Relaxed structures: MgF2

In MgF2, every Mg atom was replaced by Ca or Zn. Each began in the structure of MgF2, and the atoms and the lattice relaxed within its symmetry.

MgF2 (P42/mnm), relaxed in PBEsol (VASP):
{"group": "P4_2/mnm", "cell": {"a": 4.625, "c": 3.055}, "sites": [["F", "4f", 0.1967, 0.8033, 0.5], ["Mg", "2a", 0, 0, 0]]}

MgF2 (P42/mnm), relaxed in LDA (CP2K):
{"group": "P4_2/mnm", "cell": {"a": 4.575, "c": 3.07}, "sites": [["F", "4f", 0.1963, 0.8037, 0.5], ["Mg", "2a", 0, 0, 0]]}

CaF2 (P42/mnm), relaxed in LDA (CP2K):
{"group": "P4_2/mnm", "cell": {"a": 5.084, "c": 3.538}, "sites": [["Ca", "2a", 0, 0, 0], ["F", "4f", 0.1916, 0.8084, 0.5]]}

ZnF2 (P42/mnm), relaxed in LDA (CP2K):
{"group": "P4_2/mnm", "cell": {"a": 4.643, "c": 3.111}, "sites": [["F", "4f", 0.1964, 0.8036, 0.5], ["Zn", "2a", 0, 0, 0]]}

ZnF2 (P42/mnm), held on the lattice of MgF2, relaxed in PBEsol (VASP):
{"group": "P4_2/mnm", "cell": {"a": 4.625, "c": 3.055}, "sites": [["F", "4f", 0.1984, 0.8016, 0.5], ["Zn", "2a", 0, 0, 0]]}

ZnF2 (P42/mnm), held on the lattice of MgF2, relaxed in LDA (CP2K):
{"group": "P4_2/mnm", "cell": {"a": 4.575, "c": 3.07}, "sites": [["F", "4f", 0.1975, 0.8025, 0.5], ["Zn", "2a", 0, 0, 0]]}
